Relaxed structures from a DFT study of interstitial As in HfO2 (P21/c)

They can include metastable forms and reference structures, such as a clean host or a free molecule. Learned potentials proposed many of the starting structures, and made any amorphous part.

A periodic cell (AsHf24O48, charge +4, atomic moments summing to 0.9 μB), relaxed in r2SCAN:
73
Lattice="5.9776 -5.1817 -5.2301 5.9776 5.1817 -5.2301 3.3847 0 10.4407" pbc="T T T"
O 8.488 0.843 -7.061
Hf 10.218 -0.239 -6.79
Hf 7.42 -2.811 -6.284
Hf 7.403 2.402 -6.319
O 9.084 -1.741 -6.057
O 10.897 1.234 -5.364
O 11.381 -1.274 -5.174
O 6.206 -1.214 -5.104
O 6.264 3.927 -5.126
O 8.054 -3.431 -4.397
O 8.105 1.74 -4.437
Hf 9.804 -2.389 -4.171
Hf 9.807 2.815 -4.194
Hf 11.989 0.12 -3.779
Hf 6.907 0.228 -3.742
O 8.668 -0.806 -3.518
O 5.29 -3.85 -2.768
O 5.326 1.331 -2.761
O 10.481 1.335 -2.743
O 10.985 -1.315 -2.574
O 5.825 -1.353 -2.544
O 5.797 3.851 -2.541
O 12.845 1.017 -1.92
O 7.59 -4.349 -1.8
O 7.62 0.836 -1.826
O 2.551 0.863 -1.842
Hf 9.378 -0.082 -1.706
Hf 4.282 -0.202 -1.57
Hf 6.349 -2.833 -1.191
O 8.239 -1.807 -1.087
Hf 6.455 2.38 -1.132
Hf 11.41 2.419 -1.02
O 3.128 -1.73 -0.851
O 8.215 3.412 -0.868
O 4.888 1.25 -0.155
O 9.971 1.239 -0.127
O 5.429 -1.27 0.048
O 10.493 -1.265 -0.029
As 9.136 -2.378 0.261
O 12.295 1.725 0.749
O 7.209 -3.384 0.783
O 7.176 1.757 0.789
Hf 8.881 2.812 1.055
Hf 6.006 0.223 1.436
Hf 0.91 0.208 1.504
Hf 11.156 0.231 1.531
O 2.647 -0.851 1.748
O 7.758 -0.849 1.714
O 12.81 -0.904 1.774
O 7.759 4.334 1.787
O 4.488 1.328 2.449
O 9.585 -3.944 2.512
Hf 8.031 -2.669 2.539
O 9.576 1.334 2.479
O 4.97 -1.361 2.67
O 10.091 3.821 2.694
O 9.931 -1.404 2.822
O 6.809 0.824 3.345
Hf 3.33 -0.245 3.59
Hf 8.593 -0.034 3.723
Hf 8.596 4.858 3.711
Hf 5.737 2.346 3.995
O 7.347 -1.757 4.25
O 7.34 3.463 4.377
O 9.127 -3.907 5.045
O 3.997 1.329 4.978
O 9.178 1.328 5.107
O 4.507 -1.197 5.291
O 6.323 1.71 5.926
Hf 8.084 -2.384 6.278
Hf 8.055 2.799 6.307
Hf 5.23 0.206 6.744
O 6.903 -0.875 6.953

A periodic cell (AsHf48O96, charge -3), relaxed in r2SCAN:
145
Lattice="-4.249 10.3634 -5.2171 -4.249 -10.3634 -5.2171 -6.8419 0 10.4537" pbc="T T T"
Hf -7.6 0.208 -8.94
O -8.678 -1.335 -7.71
O -6.872 -4.321 -7.025
O -6.862 0.848 -7.029
Hf -10.184 -0.155 -6.734
Hf -7.797 2.533 -6.406
Hf -8.01 -2.795 -6.297
O -6.304 -1.729 -6.042
O -6.411 3.786 -5.65
O -4.508 -9.125 -5.361
O -9.55 1.319 -5.369
O -4.519 1.349 -5.352
O -4.585 -3.98 -5.347
O -4.495 6.432 -5.321
O -9.057 -1.209 -5.1
O -7.218 1.73 -4.478
O -7.28 -3.431 -4.397
O -7.284 6.888 -4.433
Hf -5.599 -7.563 -4.133
Hf -10.651 -2.348 -4.117
Hf -5.536 -2.338 -4.135
Hf -5.537 2.869 -4.068
Hf -5.573 7.967 -4.139
Hf -3.546 -4.983 -3.671
Hf -8.459 -4.938 -3.686
Hf -3.347 0.243 -3.693
Hf -8.423 0.291 -3.738
Hf -8.454 5.39 -3.674
Hf -3.364 5.413 -3.716
O -6.783 -6.047 -3.417
O -11.847 -0.871 -3.411
O -6.732 -0.853 -3.419
O -6.795 4.26 -3.238
O -4.879 -9.007 -2.785
O -10.022 -3.835 -2.702
O -5.038 -3.78 -2.675
O -10.017 1.34 -2.737
O -4.906 1.348 -2.699
O -4.923 6.52 -2.72
O -4.571 -6.464 -2.47
O -9.536 -1.315 -2.475
O -4.432 -1.29 -2.487
O -9.534 3.854 -2.481
O -4.426 3.867 -2.465
O -7.747 -4.298 -1.794
O -2.687 -4.342 -1.823
O -12.848 0.802 -1.838
O -7.682 0.92 -1.842
O -2.612 0.884 -1.794
O -7.655 6.111 -1.814
Hf -6.05 -5.379 -1.474
Hf -11.11 -0.214 -1.519
Hf -6.012 -0.203 -1.525
Hf -6.003 4.966 -1.47
Hf -8.906 -2.788 -1.072
Hf -3.791 -2.805 -1.112
Hf -8.912 2.394 -1.057
Hf -3.8 2.367 -1.071
Hf -8.81 7.597 -1.085
O -12.189 3.238 -0.973
O -7.212 -6.884 -0.784
O -12.254 -1.718 -0.779
O -7.185 -1.691 -0.794
O -2.06 -1.734 -0.832
O -2.096 3.457 -0.81
O -7.109 8.714 -0.776
O -7.172 3.469 -0.736
O -10.185 6.448 -0.196
O -10.447 -3.927 -0.092
O -5.357 -3.901 -0.112
O -10.424 1.207 -0.106
O -5.353 1.249 -0.095
O -5.32 6.463 -0.097
O -9.976 -6.445 0.131
O -4.886 -6.405 0.127
O -4.862 -1.257 0.122
O -9.86 3.835 0.128
O -4.865 3.93 0.144
O -9.953 -1.28 0.159
O -13.229 1.568 0.68
O -8.142 -8.66 0.803
O -13.252 -3.466 0.837
O -8.124 -3.469 0.781
O -8.109 1.666 0.822
O -3.052 1.715 0.804
O -8.05 6.902 0.837
Hf -6.419 -7.548 1.084
Hf -11.536 -2.377 1.12
Hf -6.419 -2.384 1.093
Hf -11.638 2.81 1.106
Hf -6.437 2.809 1.121
Hf -9.312 -4.95 1.534
Hf -9.316 0.213 1.544
Hf -4.211 0.204 1.543
Hf -9.352 5.4 1.521
O -7.603 -6.033 1.798
O -12.723 -0.893 1.829
O -2.485 -0.866 1.798
O -7.61 4.301 1.831
O -7.607 -0.905 1.851
O -10.928 -3.86 2.513
O -5.744 -3.833 2.469
O -10.865 1.319 2.506
O -5.78 1.315 2.526
O -13.123 3.389 2.497
O -10.74 6.649 2.618
O -10.408 -6.501 2.738
O -5.277 -1.315 2.736
O -5.29 3.837 2.737
O -10.411 -1.352 2.757
O -10.376 3.851 2.775
O -10.411 9.083 2.763
O -8.582 -4.235 3.35
O -3.437 0.898 3.402
O -8.58 0.845 3.458
O -8.532 6.054 3.451
Hf -12.052 4.928 3.603
Hf -11.999 -5.422 3.696
Hf -6.883 -5.398 3.743
Hf -11.98 -0.181 3.697
Hf -6.872 -0.248 3.731
Hf -6.864 4.968 3.701
Hf -9.741 -8.032 4.096
Hf -9.764 2.392 4.146
Hf -9.806 -2.801 4.191
Hf -4.649 2.361 4.151
Hf -9.739 7.569 4.17
O -8.047 -1.793 4.439
O -8.02 3.445 4.422
O -6.217 1.247 5.115
O -5.748 -1.271 5.343
O -10.932 -1.111 5.302
O -10.881 -6.495 5.355
O -10.803 3.914 5.374
O -10.848 9.091 5.361
O -9.023 1.742 6.047
As -8.007 -5.019 6.088
O -9.538 -2.97 6.244
Hf -7.414 -2.429 6.334
Hf -7.294 2.819 6.312
Hf -5.093 0.18 6.741
O -8.441 -0.773 7.024
O -8.483 4.308 7.026
O -6.639 1.36 7.71
Hf -7.73 -0.217 8.921

A periodic cell (AsHf48O96, charge -1), relaxed in r2SCAN:
145
Lattice="-4.249 10.3634 -5.2171 -4.249 -10.3634 -5.2171 -6.8419 0 10.4537" pbc="T T T"
Hf -7.745 0.053 -8.76
O -8.849 -1.341 -7.635
O -6.845 0.865 -7.062
O -6.826 -4.29 -7.035
Hf -10.336 -0.192 -6.698
Hf -7.934 -2.758 -6.316
Hf -8.039 2.367 -6.318
O -6.326 3.465 -6.014
O -6.429 -1.521 -5.711
O -9.578 1.263 -5.355
O -4.522 -9.115 -5.306
O -4.492 -3.91 -5.338
O -4.48 1.237 -5.338
O -4.522 6.388 -5.342
O -9.152 -1.243 -5.075
O -4.142 8.984 -5.044
O -7.239 1.673 -4.458
O -7.246 -3.491 -4.432
O -7.324 6.843 -4.442
Hf -5.551 -7.567 -4.144
Hf -10.676 -2.364 -4.122
Hf -5.555 -2.366 -4.064
Hf -5.564 2.802 -4.128
Hf -5.66 7.947 -4.108
Hf -3.343 -4.966 -3.703
Hf -8.448 -4.938 -3.696
Hf -8.402 0.198 -3.721
Hf -3.339 0.218 -3.688
Hf -8.494 5.368 -3.684
Hf -3.347 5.382 -3.703
O -6.756 -6.068 -3.402
O -11.892 -0.884 -3.376
O -6.768 4.28 -3.394
O -6.765 -0.93 -3.278
O -9.912 1.345 -2.792
O -4.966 -9.023 -2.7
O -4.911 -3.867 -2.709
O -10.043 -3.836 -2.723
O -4.904 1.33 -2.727
O -4.897 6.505 -2.748
O -4.429 -6.52 -2.494
O -9.525 -1.329 -2.506
O -4.426 -1.336 -2.478
O -4.44 3.849 -2.489
O -9.564 3.863 -2.48
O -12.544 1.377 -2.254
O -7.712 -4.274 -1.82
O -2.607 -4.308 -1.815
O -7.665 0.914 -1.811
O -2.589 0.885 -1.817
O -7.699 6.094 -1.827
Hf -11.026 -0.063 -1.661
Hf -6.024 -5.403 -1.527
Hf -6.004 -0.225 -1.484
Hf -5.971 5.008 -1.526
Hf -8.932 -2.784 -1.059
Hf -3.805 -2.833 -1.085
Hf -8.815 2.423 -1.104
Hf -3.771 2.38 -1.087
Hf -8.915 7.562 -1.085
O -7.219 -6.86 -0.795
O -12.294 -1.824 -0.837
O -7.204 -1.702 -0.755
O -2.13 -1.719 -0.802
O -7.15 3.534 -0.769
O -2.07 3.48 -0.797
O -7.245 8.695 -0.757
O -10.323 1.389 -0.169
O -10.472 -3.935 -0.099
O -5.382 -3.945 -0.108
O -5.339 1.278 -0.114
O -5.319 6.488 -0.138
O -9.985 -6.452 0.134
O -4.889 -6.47 0.126
O -9.938 -1.256 0.103
O -4.889 -1.269 0.124
As -12.724 0.018 0.109
O -9.948 3.987 0.123
O -4.843 3.957 0.117
O -8.054 -8.786 0.549
O -8.149 -3.49 0.806
O -8.094 1.722 0.809
O -3.028 1.713 0.774
O -8.139 6.892 0.784
O -13.276 1.87 0.918
Hf -6.489 -7.577 1.072
Hf -6.459 -2.374 1.097
Hf -11.635 -2.348 1.129
Hf -6.423 2.843 1.095
Hf -11.494 2.878 1.115
Hf -9.343 -4.959 1.529
Hf -9.352 0.236 1.483
Hf -4.229 0.232 1.497
Hf -9.316 5.427 1.523
O -7.644 -6.089 1.828
O -7.647 -0.883 1.827
O -2.566 -0.901 1.812
O -7.622 4.313 1.826
O -12.703 4.353 1.832
O -13.114 -1.516 2.351
O -10.893 -3.842 2.505
O -5.786 -3.849 2.498
O -10.903 1.347 2.481
O -5.806 1.347 2.491
O -10.904 6.528 2.499
O -10.479 -1.299 2.72
O -5.328 -1.326 2.732
O -10.406 3.857 2.746
O -5.312 3.878 2.721
O -10.414 -6.537 2.751
O -10.402 9.043 2.773
O -3.479 0.928 3.309
O -8.579 -4.284 3.405
O -8.592 0.884 3.4
O -8.595 6.049 3.394
Hf -11.966 -5.41 3.718
Hf -6.875 -5.389 3.706
Hf -12.02 -0.282 3.746
Hf -6.893 -0.212 3.691
Hf -11.998 4.951 3.718
Hf -6.882 4.974 3.711
Hf -9.697 -8.029 4.144
Hf -9.768 -2.807 4.14
Hf -9.766 2.357 4.141
Hf -4.673 2.381 4.084
Hf -9.814 7.502 4.134
O -8.075 -1.691 4.435
O -8.055 3.471 4.444
O -8.056 -6.817 4.494
O -6.229 -3.89 5.103
O -6.224 1.276 5.106
O -10.843 -6.427 5.347
O -5.754 -1.242 5.34
O -10.845 -1.276 5.356
O -10.843 3.893 5.358
O -8.998 6.781 5.946
O -9.016 -3.461 6.019
O -8.998 1.693 6.023
Hf -7.303 -2.353 6.317
Hf -7.301 2.805 6.326
Hf -5.062 0.279 6.707
O -8.479 -0.882 7.061
O -8.484 4.274 7.065
O -6.614 1.299 7.746
Hf -7.728 -0.233 8.971

A periodic cell (AsHf48O96, charge +1), relaxed in r2SCAN:
145
Lattice="-4.249 10.3634 -5.2171 -4.249 -10.3634 -5.2171 -6.8419 0 10.4537" pbc="T T T"
Hf -7.609 0.211 -8.912
O -8.683 -1.328 -7.71
O -6.863 -4.308 -7.016
O -6.867 0.878 -7.02
Hf -10.241 -0.197 -6.739
Hf -8.041 -2.804 -6.3
Hf -8.039 2.376 -6.282
O -6.319 -1.717 -6.022
O -6.322 3.468 -6.022
O -4.493 6.435 -5.351
O -4.516 -9.149 -5.319
O -4.532 -3.915 -5.299
O -9.609 1.267 -5.318
O -4.487 1.263 -5.343
O -4.173 -6.53 -5.053
O -9.091 -1.241 -5.093
O -7.31 -3.452 -4.398
O -7.292 1.73 -4.404
O -7.273 6.911 -4.428
Hf -5.659 -7.597 -4.107
Hf -10.658 -2.359 -4.111
Hf -5.605 -2.359 -4.125
Hf -5.564 2.806 -4.138
Hf -5.565 7.998 -4.132
Hf -8.483 -4.963 -3.685
Hf -8.472 0.225 -3.683
Hf -3.347 0.226 -3.691
Hf -8.413 5.398 -3.732
Hf -3.354 5.395 -3.691
Hf -3.579 -5.026 -3.615
O -6.775 -6.049 -3.391
O -11.854 -0.858 -3.401
O -6.755 -0.856 -3.41
O -6.718 4.322 -3.426
O -4.924 -9.03 -2.713
O -10.042 -3.841 -2.706
O -5.013 -3.821 -2.69
O -10.045 1.335 -2.702
O -4.928 1.33 -2.73
O -4.914 6.521 -2.73
O -9.548 -1.329 -2.474
O -4.431 -1.334 -2.502
O -9.461 3.823 -2.515
O -4.434 3.842 -2.498
O -4.502 -6.52 -2.449
O -7.758 -4.32 -1.778
O -2.657 -4.342 -1.815
O -12.866 0.835 -1.772
O -7.721 0.857 -1.794
O -2.621 0.859 -1.803
O -7.7 6.051 -1.814
Hf -6.064 -5.396 -1.473
Hf -11.129 -0.225 -1.512
Hf -6.005 -0.224 -1.521
Hf -5.993 4.964 -1.519
Hf -8.911 -2.805 -1.066
Hf -3.789 -2.803 -1.088
Hf -8.871 2.36 -1.079
Hf -3.818 2.361 -1.094
Hf -8.817 7.598 -1.097
O -7.204 -6.909 -0.776
O -12.29 -1.739 -0.792
O -7.185 -1.727 -0.8
O -2.064 -1.731 -0.817
O -7.166 3.454 -0.806
O -2.132 3.451 -0.81
O -7.135 8.669 -0.782
O -10.304 6.531 -0.15
O -10.473 -3.932 -0.088
O -5.349 -3.925 -0.11
O -10.462 1.246 -0.096
O -5.385 1.242 -0.112
O -5.351 6.441 -0.114
O -9.983 -6.433 0.148
O -4.877 -6.437 0.122
O -9.989 -1.262 0.139
O -4.867 -1.265 0.114
O -9.943 3.917 0.095
O -4.876 3.923 0.126
O -8.161 -8.631 0.83
O -13.271 -3.47 0.817
O -8.153 -3.467 0.817
O -13.264 1.709 0.819
O -8.155 1.718 0.817
O -3.092 1.696 0.795
O -8.095 6.914 0.824
Hf -6.437 -7.558 1.102
Hf -11.56 -2.382 1.102
Hf -6.437 -2.375 1.077
Hf -11.491 2.716 1.095
Hf -6.435 2.805 1.096
Hf -9.332 -4.97 1.536
Hf -9.308 0.203 1.537
Hf -4.236 0.199 1.535
Hf -9.303 5.416 1.506
O -7.569 -6.02 1.828
O -12.73 -0.872 1.822
O -7.609 -0.877 1.816
O -2.502 -0.872 1.808
O -7.612 4.31 1.812
O -12.801 4.222 1.852
O -10.875 -3.836 2.539
O -5.725 -3.843 2.462
O -10.892 1.317 2.506
O -5.793 1.33 2.506
O -10.915 6.501 2.464
O -10.425 -1.316 2.743
O -5.303 -1.333 2.727
O -10.443 3.837 2.71
O -5.312 3.843 2.744
O -10.409 9.023 2.733
O -10.402 -6.499 2.787
O -8.515 -4.217 3.397
O -8.588 0.873 3.428
O -3.476 0.874 3.422
O -8.6 6.044 3.414
Hf -6.647 -5.338 3.628
Hf -12.014 -5.416 3.744
Hf -12.01 -0.202 3.712
Hf -6.867 -0.209 3.708
Hf -11.986 4.972 3.714
Hf -6.873 4.969 3.705
Hf -9.758 2.383 4.147
Hf -4.662 2.367 4.146
Hf -9.761 7.549 4.142
Hf -9.82 -8.04 4.15
Hf -9.827 -2.714 4.153
O -8.04 -7.008 4.351
O -8.054 -1.707 4.433
O -8.047 3.47 4.432
O -6.229 1.274 5.119
As -8.535 -5.179 5.234
O -10.855 -1.245 5.346
O -5.71 -1.213 5.332
O -10.844 3.933 5.338
O -10.839 9.091 5.348
O -9.028 1.74 6.041
O -9.024 -3.36 6.114
Hf -7.247 -2.321 6.317
Hf -7.308 2.815 6.325
Hf -5.071 0.229 6.755
O -8.453 -0.836 7.023
O -8.469 4.319 7.054
O -6.659 1.343 7.734
Hf -7.748 -0.227 8.929

A periodic cell (AsHf48O96, charge +3), relaxed in r2SCAN:
145
Lattice="-4.249 10.3634 -5.2171 -4.249 -10.3634 -5.2171 -6.8419 0 10.4537" pbc="T T T"
Hf -7.613 0.206 -8.906
O -8.71 -1.337 -7.704
O -6.893 -4.334 -6.996
O -6.883 0.863 -6.999
Hf -10.246 -0.204 -6.735
Hf -8.046 -2.805 -6.295
Hf -8.03 2.388 -6.298
O -6.304 -1.757 -6.042
O -6.314 3.475 -6.024
O -4.506 -9.115 -5.329
O -4.537 -3.953 -5.334
O -4.499 1.249 -5.32
O -9.605 1.282 -5.331
O -4.495 6.435 -5.331
O -9.118 -1.236 -5.099
O -7.323 -3.439 -4.373
O -7.317 1.767 -4.393
Hf -5.573 -7.585 -4.129
Hf -10.673 -2.355 -4.107
Hf -5.611 -2.376 -4.128
Hf -5.579 2.824 -4.147
Hf -5.572 7.982 -4.125
Hf -8.491 -4.969 -3.682
Hf -3.344 -5.008 -3.73
Hf -8.486 0.236 -3.713
Hf -3.327 0.208 -3.719
Hf -8.407 5.398 -3.669
Hf -3.367 5.405 -3.69
O -6.722 -0.791 -3.489
O -6.764 -6.061 -3.422
O -11.857 -0.866 -3.383
O -6.743 4.324 -3.399
O -4.882 -3.864 -2.775
O -4.939 -9.042 -2.718
O -10.055 -3.844 -2.696
O -10.035 1.327 -2.711
O -4.915 1.35 -2.736
O -4.934 6.519 -2.72
O -4.42 -1.335 -2.559
O -4.44 -6.532 -2.513
O -9.536 -1.346 -2.482
O -9.539 3.812 -2.47
O -4.441 3.84 -2.488
O -2.552 -4.335 -1.873
O -7.748 -4.323 -1.759
O -7.722 0.844 -1.797
O -2.627 0.844 -1.814
O -12.843 0.866 -1.769
O -7.682 6.086 -1.809
Hf -5.951 -0.079 -1.663
Hf -6.024 -5.426 -1.587
Hf -11.125 -0.213 -1.502
Hf -5.981 4.961 -1.501
Hf -3.617 -2.818 -1.24
Hf -9.008 -2.839 -1.105
Hf -8.884 2.348 -1.062
Hf -3.777 2.373 -1.072
O -7.088 -1.803 -1.022
Hf -8.83 7.562 -1.019
O -7.168 -6.902 -0.8
O -12.29 -1.73 -0.78
O -2.006 -1.729 -0.846
O -2.074 3.426 -0.797
O -7.178 3.457 -0.8
O -7.18 8.676 -0.76
O -5.322 -3.851 -0.267
O -10.515 -3.95 -0.108
O -5.357 1.243 -0.106
O -10.48 1.258 -0.099
O -10.47 6.436 -0.107
O -5.362 6.44 -0.094
O -4.794 -1.24 -0.025
O -9.992 -6.443 0.124
O -4.884 -6.356 0.113
O -9.976 -1.261 0.118
O -9.985 3.905 0.13
O -4.867 3.923 0.125
As -6.126 -2.369 0.319
O -3.058 -3.468 0.723
O -8.138 -8.638 0.818
O -13.279 -3.455 0.844
O -13.29 1.714 0.83
O -8.17 1.729 0.83
O -3.057 1.693 0.824
O -8.151 6.917 0.844
O -8.303 -3.412 0.859
Hf -6.433 -7.548 1.097
Hf -11.57 -2.374 1.106
Hf -11.571 2.787 1.11
Hf -6.451 2.811 1.086
Hf -9.405 -5.047 1.528
Hf -9.376 0.244 1.545
Hf -9.332 5.397 1.546
Hf -4.219 0.227 1.575
O -7.634 -6.057 1.842
O -12.727 -0.86 1.824
O -2.557 -0.917 1.824
O -7.679 -0.791 1.842
O -12.717 4.292 1.814
O -7.619 4.315 1.807
O -10.897 -3.873 2.543
Hf -7.333 -2.667 2.479
O -10.932 1.337 2.526
O -5.804 1.334 2.531
O -10.904 6.522 2.502
O -5.775 -3.968 2.584
O -10.418 -6.508 2.744
O -10.42 -1.356 2.735
O -10.406 3.843 2.735
O -5.311 3.846 2.732
O -10.419 9.027 2.763
O -5.431 -1.366 2.878
O -8.486 -4.173 3.349
O -3.492 0.869 3.416
O -8.613 6.037 3.434
O -8.63 0.881 3.47
Hf -12.032 -5.42 3.714
Hf -12.012 -0.206 3.71
Hf -6.908 4.942 3.7
Hf -11.944 4.951 3.703
Hf -6.813 -5.516 3.753
Hf -6.856 -0.044 3.773
Hf -9.781 -8.002 4.16
Hf -9.93 -2.806 4.209
Hf -9.79 2.388 4.164
Hf -4.628 2.409 4.157
Hf -9.767 7.561 4.162
O -7.999 -1.793 4.27
O -8.086 -6.894 4.442
O -8.058 3.453 4.438
O -6.203 1.317 5.151
O -10.862 -6.455 5.338
O -10.843 -1.273 5.322
O -5.79 -1.216 5.407
O -10.848 3.928 5.352
O -10.853 9.106 5.37
O -9.03 -3.468 5.985
O -9.026 1.732 6.052
Hf -7.277 -2.398 6.331
Hf -7.327 2.807 6.329
Hf -5.065 0.225 6.779
O -8.462 -0.876 6.974
O -8.486 4.319 7.044
O -6.657 1.34 7.738
Hf -7.711 -0.194 8.914

A periodic cell (AsHf48O96, charge +5), relaxed in r2SCAN:
145
Lattice="-4.249 10.3634 -5.2171 -4.249 -10.3634 -5.2171 -6.8419 0 10.4537" pbc="T T T"
Hf -7.738 0.06 -8.907
As -6.637 2.783 -7.887
O -9.263 1.251 -7.845
O -8.691 -1.343 -7.712
O -6.86 1.165 -7.105
O -6.865 -4.308 -7.002
Hf -10.363 -0.284 -6.739
Hf -8.046 -2.816 -6.271
O -6.247 3.377 -6.262
O -6.366 -1.618 -6.001
Hf -8.42 2.243 -5.991
O -4.402 -9.109 -5.283
O -4.502 -3.881 -5.33
O -4.516 1.265 -5.345
O -4.461 6.471 -5.311
O -9.803 1.138 -5.189
O -9.124 -1.293 -5.091
O -7.268 -3.492 -4.401
O -7.331 1.658 -4.436
O -7.282 6.854 -4.436
Hf -5.617 -7.632 -4.184
Hf -10.697 -2.386 -4.109
Hf -5.592 -2.353 -4.135
Hf -5.53 2.75 -4.097
Hf -5.619 7.954 -4.133
Hf -3.407 -4.847 -3.77
Hf -8.468 -4.984 -3.693
Hf -3.335 0.207 -3.693
Hf -8.46 5.382 -3.668
Hf -3.34 5.409 -3.669
Hf -8.504 0.116 -3.598
O -6.75 4.258 -3.495
O -6.766 -0.903 -3.377
O -11.873 -0.848 -3.38
O -6.582 -6.066 -3.322
O -10.01 -3.854 -2.716
O -4.915 -3.926 -2.707
O -10.034 1.338 -2.665
O -4.927 1.316 -2.727
O -4.928 6.511 -2.713
O -4.01 -6.85 -2.611
O -4.439 -1.383 -2.504
O -9.572 -1.337 -2.464
O -9.565 3.845 -2.515
O -4.438 3.822 -2.506
O -2.575 -4.362 -1.85
O -7.781 -4.33 -1.75
O -7.694 0.836 -1.79
O -2.614 0.858 -1.799
O -7.719 6.022 -1.813
O -12.863 0.893 -1.684
Hf -5.983 -0.262 -1.498
Hf -11.146 -0.198 -1.509
Hf -5.982 4.968 -1.533
Hf -6.155 -5.325 -1.442
Hf -3.774 -2.835 -1.081
Hf -8.801 2.377 -1.142
Hf -3.804 2.356 -1.085
Hf -8.917 7.543 -1.078
Hf -8.939 -2.773 -1.033
O -7.177 -6.947 -0.756
O -12.302 -1.693 -0.758
O -7.19 -1.738 -0.786
O -2.072 -1.748 -0.814
O -7.106 3.431 -0.838
O -2.057 3.434 -0.794
O -12.233 3.453 -0.757
O -7.196 8.578 -0.791
O -10.498 -3.894 -0.086
O -5.358 -3.941 -0.087
O -5.351 1.233 -0.104
O -10.423 1.273 -0.118
O -10.478 6.446 -0.081
O -5.345 6.41 -0.094
O -4.898 -6.471 0.097
O -9.997 -6.419 0.126
O -4.864 -1.29 0.119
O -9.997 -1.233 0.142
O -4.822 3.914 0.131
O -9.833 3.987 0.058
O -8.171 -3.453 0.831
O -3.044 1.684 0.808
O -8.175 1.768 0.814
O -8.156 6.924 0.82
O -8.244 -8.608 0.895
O -13.282 -3.424 0.85
Hf -11.188 2.818 0.932
Hf -6.444 -2.384 1.101
Hf -11.573 -2.35 1.118
O -13.301 1.896 1.053
Hf -6.417 2.806 1.099
Hf -6.568 -7.558 1.201
Hf -9.373 -4.931 1.534
Hf -9.277 0.211 1.54
Hf -4.261 0.191 1.535
Hf -9.255 5.43 1.552
O -7.655 -6.014 1.832
O -7.607 -0.858 1.812
O -2.538 -0.913 1.815
O -12.699 4.184 1.821
O -7.567 4.331 1.811
O -12.776 -0.791 1.852
O -5.789 -3.855 2.513
O -10.916 -3.815 2.525
O -5.81 1.336 2.506
O -10.933 1.406 2.499
O -10.894 6.523 2.522
O -10.417 -6.502 2.736
O -10.441 -1.296 2.747
O -5.319 -1.342 2.737
O -5.264 3.842 2.738
O -10.375 3.897 2.691
O -10.416 9.033 2.748
O -8.605 -4.306 3.439
O -8.617 0.865 3.431
O -8.569 6.074 3.438
O -3.534 0.835 3.451
Hf -12 -5.383 3.709
Hf -6.867 -5.341 3.678
Hf -11.922 -0.226 3.729
Hf -6.868 -0.207 3.718
Hf -6.845 4.973 3.715
Hf -11.851 5.125 3.739
Hf -9.78 -7.907 4.106
Hf -9.75 -2.788 4.133
Hf -9.742 2.394 4.147
Hf -4.684 2.366 4.157
Hf -9.721 7.586 4.159
O -8.047 -1.712 4.433
O -8.056 3.48 4.426
O -6.249 1.256 5.128
O -10.831 -6.396 5.336
O -10.847 -1.246 5.338
O -10.916 3.949 5.336
O -10.884 9.091 5.342
O -5.732 -1.25 5.352
O -8.994 -3.487 6.026
O -9.051 1.742 6.037
Hf -7.279 -2.355 6.307
Hf -7.313 2.811 6.311
Hf -5.116 0.205 6.784
O -8.471 -0.868 7.038
O -8.481 4.322 7.05
O -6.665 1.357 7.756
Hf -7.751 -0.224 8.916
